Relaxed structures: MnFePBr

Sheets with different numbers of (001) layers were taken from layered MnFePBr, stacked as in the bulk. Indices refer to the conventional cell of the ordered crystal (Pmm2). On the tetragonal axes of the simpler crystal in which Mn and Fe aren't told apart, (001) is of the type {001}. Each sheet stands free in vacuum, and its atoms and in-plane lattice relaxed.

A sheet of MnFePBr (Pmm2), 1 layer, spin-polarized, relaxed in rVV10:
4
Lattice="3.8085 0 0 0 3.3074 0 0 0 16.2208" pbc="T T F"
Br 0 1.654 6.469
Fe 1.904 1.654 8.169
Mn 0 0 8.481
P 1.904 0 9.734

A sheet of MnFePBr (Pmm2), 2 layers, spin-polarized, relaxed in rVV10:
8
Lattice="3.796 0 0 0 3.3398 0 0 0 22.0767" pbc="T T F"
Br 0 1.67 6.457
Fe 1.898 1.67 8.192
Mn 0 0 8.45
P 1.898 0 9.736
Br 0 1.67 12.375
Fe 1.898 1.67 14.03
Mn 0 0 14.325
P 1.898 0 15.569

A sheet of MnFePBr (Pmm2), 3 layers, spin-polarized, relaxed in rVV10:
12
Lattice="3.7921 0 0 0 3.3458 0 0 0 27.9327" pbc="T T F"
Br 0 1.673 6.446
Fe 1.896 1.673 8.179
Mn 0 0 8.437
P 1.896 0 9.724
Br 0 1.673 12.365
Fe 1.896 1.673 14.053
Mn 0 0 14.309
P 1.896 0 15.587
Br 0 1.673 18.229
Fe 1.896 1.673 19.893
Mn 0 0 20.181
P 1.896 0 21.432

A sheet of MnFePBr (Pmm2), 4 layers, spin-polarized, relaxed in rVV10:
16
Lattice="3.789 0 0 0 3.3516 0 0 0 33.7886" pbc="T T F"
Br 0 1.676 6.447
Fe 1.894 1.676 8.182
Mn 0 0 8.436
P 1.894 0 9.723
Br 0 1.676 12.359
Fe 1.894 1.676 14.047
Mn 0 0 14.3
P 1.894 0 15.579
Br 0 1.676 18.218
Fe 1.894 1.676 19.914
Mn 0 0 20.164
P 1.894 0 21.446
Br 0 1.676 24.083
Fe 1.894 1.676 25.746
Mn 0 0 26.031
P 1.894 0 27.283
